Relaxed structures: VN

The crystal structure of VN was changed from WC type to P-62m, NiAs type, zinc blende or wurtzite. The composition was held, and the atoms and the lattice relaxed within each structure's symmetry.

VN (P-62m), relaxed in PBE (VASP):
{"group": "P-62m", "cell": {"a": 4.914, "c": 2.682}, "sites": [["N", "3f", 0, 0.3828, 0], ["V", "1a", 0, 0, 0], ["V", "2d", "1/3", "2/3", 0.5]]}
